Relaxed structures: TiVO4

Biaxial strain was applied to TiVO4 in the (001) plane. Positive strain is tensile. Indices refer to the conventional cell of the ordered crystal (Pc). On the tetragonal axes of the simpler crystal in which Ti and V aren't told apart, (001) is of the type {101}. The atoms and the rest of the lattice relaxed, so that the only stress is the imposed one.

TiVO4 (Pc), +0.75% biaxial strain in the (001) plane, spin-polarized, relaxed in PBE (VASP):
{"group": "Pc", "cell": {"a": 5.534, "b": 4.645, "c": 5.441, "beta": 115.22}, "sites": [["O", "2a", 0.0952, 0.4518, 0.4006], ["O", "2a", 0.3785, 0.0417, 0.0841], ["O", "2a", 0.5861, 0.4441, 0.895], ["O", "2a", 0.8951, 0.0565, 0.597], ["Ti", "2a", 0.776, 0.2567, 0.2617], ["V", "2a", 0.2691, 0.2394, 0.7615]]}

TiVO4 (Pc), +1.5% biaxial strain in the (001) plane, spin-polarized, relaxed in PBE (VASP):
{"group": "Pc", "cell": {"a": 5.576, "b": 4.68, "c": 5.425, "beta": 115.44}, "sites": [["O", "2a", 0.0947, 0.4503, 0.4005], ["O", "2a", 0.377, 0.0417, 0.0845], ["O", "2a", 0.5853, 0.4423, 0.8949], ["O", "2a", 0.8946, 0.057, 0.5973], ["Ti", "2a", 0.7782, 0.2568, 0.261], ["V", "2a", 0.2702, 0.2385, 0.7617]]}

TiVO4 (Pc), +2.25% biaxial strain in the (001) plane, spin-polarized, relaxed in PBE (VASP):
{"group": "Pc", "cell": {"a": 5.617, "b": 4.714, "c": 5.41, "beta": 115.66}, "sites": [["O", "2a", 0.0943, 0.4486, 0.4006], ["O", "2a", 0.3754, 0.0415, 0.0848], ["O", "2a", 0.5846, 0.4403, 0.8952], ["O", "2a", 0.894, 0.0574, 0.5976], ["Ti", "2a", 0.7804, 0.2564, 0.26], ["V", "2a", 0.2712, 0.2377, 0.762]]}

TiVO4 (Pc), +2.25% biaxial strain in the (001) plane, other dimensions held, spin-polarized, relaxed in PBE (VASP):
{"group": "Pc", "cell": {"a": 5.617, "b": 4.714, "c": 5.482, "beta": 115.49}, "sites": [["O", "2a", 0.0938, 0.4492, 0.4019], ["O", "2a", 0.3746, 0.0397, 0.0824], ["O", "2a", 0.5846, 0.4396, 0.8976], ["O", "2a", 0.8935, 0.0566, 0.5952], ["Ti", "2a", 0.7817, 0.2563, 0.2608], ["V", "2a", 0.2719, 0.2359, 0.7622]]}
